Relaxed structures: InAlCTe

The amount of As in InAlCTe was varied, by putting it in place of one Te atom in cells of 28 and 16 atoms. In each cell the atoms and the lattice relaxed.

As substituting for Te in InAlCTe (R3m), 14.3% As, relaxed in PBEsol (VASP):
{"group": "R3", "cell": {"a": 10.155, "c": 20.3}, "sites": [["Al", "3a", 0, 0, 0.5988], ["Al", "9b", 0.0473, 0.8127, 0.2632], ["Al", "9b", 0.1579, 0.4482, 0.6002], ["As", "3a", 0, 0, 0.9987], ["C", "3a", 0, 0, 0.5038], ["C", "9b", 0.0481, 0.811, 0.1682], ["C", "9b", 0.1436, 0.4302, 0.5047], ["In", "3a", 0, 0, 0.1402], ["In", "9b", 0.0469, 0.8087, 0.8158], ["In", "9b", 0.1405, 0.4285, 0.1514], ["Te", "9b", 0.0488, 0.8075, 0.6659], ["Te", "9b", 0.1414, 0.4265, 0.0001]]}

As substituting for Te in InAlCTe (R3m), 25% As, relaxed in PBEsol (VASP):
{"group": "R3m", "cell": {"a": 7.635, "c": 20.233}, "sites": [["Al", "3a", 0, 0, 0.4022], ["Al", "9b", 0.1792, 0.3585, 0.7336], ["As", "3a", 0, 0, 0.0005], ["C", "3a", 0, 0, 0.4976], ["C", "9b", 0.0005, 0.5003, 0.4959], ["In", "3a", 0, 0, 0.854], ["In", "9b", 0.0013, 0.5007, 0.8518], ["Te", "9b", 0.1682, 0.3363, 0.3339]]}
